Hf2Pt3Mn3 (Pmmm)

This crystal was built from Hf2Pt3Ni3 (Pmmm) by replacing Ni by Mn.

Method
The geometry is from r2SCAN (VASP, 500 eV cutoff) under symmetry constraints. Values from PBEsol (Quantum ESPRESSO) and the machine-learned potential MACE-MPA-0 follow a separate relaxation.

Computing times, on virtual CPUs of a shared Intel Xeon server
Method | k-points | One run
r2SCAN (VASP) | 11×11×5 | not given
r2SCAN (GPAW) | 11×11×5 | 18 min on 8 CPUs
PBEsol (Quantum ESPRESSO) | 11×11×5 | not given
MACE-MPA-0 | n/a | under 1 s on 1 CPU
PBEsol+DMFT (w2dynamics) | 10×8×4 | not given
One run is the wall time to compute the 8-atom cell from scratch, at fixed geometry with those k-points, plus any analysis of its bands, orbitals and charges, which differs between methods. DMFT's k-points and times are for primitive cells, which can have fewer atoms, and one run covers its bands and all the iterations of its loop.

r2SCAN tends to overstate a metal's moments. The formation energy's elemental references include antiferromagnetic fcc Mn. The density of states is a broadened average over interpolated bands, and can be 20% or more from the value at the Fermi level itself. The spins were started parallel, and another order may lie lower.

Structure
The crystal is orthorhombic (Pmmm). Its primitive cell in fractional coordinates:
a, b, c = 4.013, 3.997, 7.849 Å; α, β, γ = 90°, 90°, 90°
Mn 0.5 0 0
Mn 0.5 0.5 0.2515
Mn 0.5 0.5 0.7485
Hf 0 0 0.2496
Hf 0 0 0.7504
Pt 0.5 0 0.5
Pt 0 0.5 0
Pt 0 0.5 0.5

Properties
Property | Method and value
Formation energy (eV/atom) | r2SCAN gives −0.738, PBEsol gives −0.572, MACE-MPA-0 gives −0.640
Spin moment per atom (μB) | r2SCAN gives 1.12, PBEsol gives 1.08
Volume per atom (Å³) | r2SCAN gives 15.74, PBEsol gives 15.11, MACE-MPA-0 gives 15.60
Bulk modulus (GPa) | MACE-MPA-0 gives 184
Density of states at E_F (states/eV per atom) | r2SCAN gives 0.37, PBEsol gives 0.68

It has no band gap in r2SCAN. Dynamical mean-field theory (PBEsol+DMFT in w2dynamics; U = 6 eV and J = 0.76 eV on Mn d) describes the paramagnet at 600 K. Such results depend on U and J. The paramagnet is a bad metal, in which d electrons of Mn scatter too strongly to form quasiparticles, so it has no mass enhancement. It has unscreened d moments of up to 3.1 μB.

Stability
At 0 K, MACE-MPA-0 finds no imaginary vibration in a supercell of 32 atoms.